Relaxed structures: YSc2N3

Biaxial strain was applied to YSc2N3 in the (001) plane. Positive strain is tensile. The atoms and the rest of the lattice relaxed, so that the only stress is the imposed one.

YSc2N3 (I4/mmm), relaxed in BLYP (Quantum ESPRESSO):
{"group": "I4/mmm", "cell": {"a": 3.34, "c": 14.055}, "sites": [["N", "2b", 0, 0, 0.5], ["N", "4e", 0, 0, 0.1728], ["Sc", "4e", 0, 0, 0.3283], ["Y", "2a", 0, 0, 0]]}

YSc2N3 (I4/mmm), relaxed in LAK (VASP):
{"group": "I4/mmm", "cell": {"a": 3.324, "c": 14.022}, "sites": [["N", "2b", 0, 0, 0.5], ["N", "4e", 0, 0, 0.1724], ["Sc", "4e", 0, 0, 0.3289], ["Y", "2a", 0, 0, 0]]}

YSc2N3 (I4/mmm), relaxed in rev-vdW-DF2 (CP2K):
{"group": "I4/mmm", "cell": {"a": 3.298, "c": 13.879}, "sites": [["N", "2b", 0, 0, 0.5], ["N", "4e", 0, 0, 0.1726], ["Sc", "4e", 0, 0, 0.3288], ["Y", "2a", 0, 0, 0]]}

YSc2N3 (I4/mmm), +0.8% biaxial strain in the (001) plane, relaxed in r2SCAN (VASP):
{"group": "I4/mmm", "cell": {"a": 3.327, "c": 13.852}, "sites": [["N", "2b", 0, 0, 0.5], ["N", "4e", 0, 0, 0.1725], ["Sc", "4e", 0, 0, 0.329], ["Y", "2a", 0, 0, 0]]}

YSc2N3 (I4/mmm), +0.8% biaxial strain in the (001) plane, relaxed in BLYP (Quantum ESPRESSO):
{"group": "I4/mmm", "cell": {"a": 3.366, "c": 13.992}, "sites": [["N", "2b", 0, 0, 0.5], ["N", "4e", 0, 0, 0.1729], ["Sc", "4e", 0, 0, 0.3284], ["Y", "2a", 0, 0, 0]]}

YSc2N3 (I4/mmm), +0.8% biaxial strain in the (001) plane, relaxed in LAK (VASP):
{"group": "I4/mmm", "cell": {"a": 3.35, "c": 13.964}, "sites": [["N", "2b", 0, 0, 0.5], ["N", "4e", 0, 0, 0.1725], ["Sc", "4e", 0, 0, 0.329], ["Y", "2a", 0, 0, 0]]}

YSc2N3 (I4/mmm), +0.8% biaxial strain in the (001) plane, relaxed in rev-vdW-DF2 (CP2K):
{"group": "I4/mmm", "cell": {"a": 3.324, "c": 13.825}, "sites": [["N", "2b", 0, 0, 0.5], ["N", "4e", 0, 0, 0.1727], ["Sc", "4e", 0, 0, 0.3289], ["Y", "2a", 0, 0, 0]]}

YSc2N3 (I4/mmm), +1.6% biaxial strain in the (001) plane, relaxed in r2SCAN (VASP):
{"group": "I4/mmm", "cell": {"a": 3.353, "c": 13.797}, "sites": [["N", "2b", 0, 0, 0.5], ["N", "4e", 0, 0, 0.1725], ["Sc", "4e", 0, 0, 0.3291], ["Y", "2a", 0, 0, 0]]}

YSc2N3 (I4/mmm), +1.6% biaxial strain in the (001) plane, relaxed in BLYP (Quantum ESPRESSO):
{"group": "I4/mmm", "cell": {"a": 3.393, "c": 13.93}, "sites": [["N", "2b", 0, 0, 0.5], ["N", "4e", 0, 0, 0.173], ["Sc", "4e", 0, 0, 0.3285], ["Y", "2a", 0, 0, 0]]}

YSc2N3 (I4/mmm), +1.6% biaxial strain in the (001) plane, relaxed in LAK (VASP):
{"group": "I4/mmm", "cell": {"a": 3.377, "c": 13.906}, "sites": [["N", "2b", 0, 0, 0.5], ["N", "4e", 0, 0, 0.1725], ["Sc", "4e", 0, 0, 0.3291], ["Y", "2a", 0, 0, 0]]}

YSc2N3 (I4/mmm), +1.6% biaxial strain in the (001) plane, relaxed in rev-vdW-DF2 (CP2K):
{"group": "I4/mmm", "cell": {"a": 3.351, "c": 13.772}, "sites": [["N", "2b", 0, 0, 0.5], ["N", "4e", 0, 0, 0.1728], ["Sc", "4e", 0, 0, 0.3289], ["Y", "2a", 0, 0, 0]]}

YSc2N3 (I4/mmm), +2.4% biaxial strain in the (001) plane, relaxed in r2SCAN (VASP):
{"group": "I4/mmm", "cell": {"a": 3.38, "c": 13.745}, "sites": [["N", "2b", 0, 0, 0.5], ["N", "4e", 0, 0, 0.1726], ["Sc", "4e", 0, 0, 0.3292], ["Y", "2a", 0, 0, 0]]}

YSc2N3 (I4/mmm), +2.4% biaxial strain in the (001) plane, relaxed in PBEsol (VASP):
{"group": "I4/mmm", "cell": {"a": 3.352, "c": 13.641}, "sites": [["N", "2b", 0, 0, 0.5], ["N", "4e", 0, 0, 0.1725], ["Sc", "4e", 0, 0, 0.3293], ["Y", "2a", 0, 0, 0]]}

YSc2N3 (I4/mmm), +2.4% biaxial strain in the (001) plane, relaxed in BLYP (Quantum ESPRESSO):
{"group": "I4/mmm", "cell": {"a": 3.42, "c": 13.871}, "sites": [["N", "2b", 0, 0, 0.5], ["N", "4e", 0, 0, 0.173], ["Sc", "4e", 0, 0, 0.3285], ["Y", "2a", 0, 0, 0]]}

YSc2N3 (I4/mmm), +2.4% biaxial strain in the (001) plane, relaxed in LAK (VASP):
{"group": "I4/mmm", "cell": {"a": 3.404, "c": 13.85}, "sites": [["N", "2b", 0, 0, 0.5], ["N", "4e", 0, 0, 0.1726], ["Sc", "4e", 0, 0, 0.3292], ["Y", "2a", 0, 0, 0]]}

YSc2N3 (I4/mmm), +2.4% biaxial strain in the (001) plane, relaxed in rev-vdW-DF2 (CP2K):
{"group": "I4/mmm", "cell": {"a": 3.377, "c": 13.72}, "sites": [["N", "2b", 0, 0, 0.5], ["N", "4e", 0, 0, 0.1729], ["Sc", "4e", 0, 0, 0.329], ["Y", "2a", 0, 0, 0]]}

YSc2N3 (I4/mmm), +2.4% biaxial strain in the (001) plane, other dimensions held, relaxed in r2SCAN (VASP):
{"group": "I4/mmm", "cell": {"a": 3.38, "c": 13.903}, "sites": [["N", "2b", 0, 0, 0.5], ["N", "4e", 0, 0, 0.1727], ["Sc", "4e", 0, 0, 0.3288], ["Y", "2a", 0, 0, 0]]}

YSc2N3 (I4/mmm), +2.4% biaxial strain in the (001) plane, other dimensions held, relaxed in PBEsol (VASP):
{"group": "I4/mmm", "cell": {"a": 3.352, "c": 13.793}, "sites": [["N", "2b", 0, 0, 0.5], ["N", "4e", 0, 0, 0.1726], ["Sc", "4e", 0, 0, 0.3289], ["Y", "2a", 0, 0, 0]]}

YSc2N3 (I4/mmm), +2.4% biaxial strain in the (001) plane, other dimensions held, relaxed in BLYP (Quantum ESPRESSO):
{"group": "I4/mmm", "cell": {"a": 3.42, "c": 14.05}, "sites": [["N", "2b", 0, 0, 0.5], ["N", "4e", 0, 0, 0.1732], ["Sc", "4e", 0, 0, 0.328], ["Y", "2a", 0, 0, 0]]}

YSc2N3 (I4/mmm), +2.4% biaxial strain in the (001) plane, other dimensions held, relaxed in LAK (VASP):
{"group": "I4/mmm", "cell": {"a": 3.404, "c": 14.019}, "sites": [["N", "2b", 0, 0, 0.5], ["N", "4e", 0, 0, 0.1728], ["Sc", "4e", 0, 0, 0.3286], ["Y", "2a", 0, 0, 0]]}

YSc2N3 (I4/mmm), +2.4% biaxial strain in the (001) plane, other dimensions held, relaxed in rev-vdW-DF2 (CP2K):
{"group": "I4/mmm", "cell": {"a": 3.377, "c": 13.878}, "sites": [["N", "2b", 0, 0, 0.5], ["N", "4e", 0, 0, 0.1729], ["Sc", "4e", 0, 0, 0.3286], ["Y", "2a", 0, 0, 0]]}
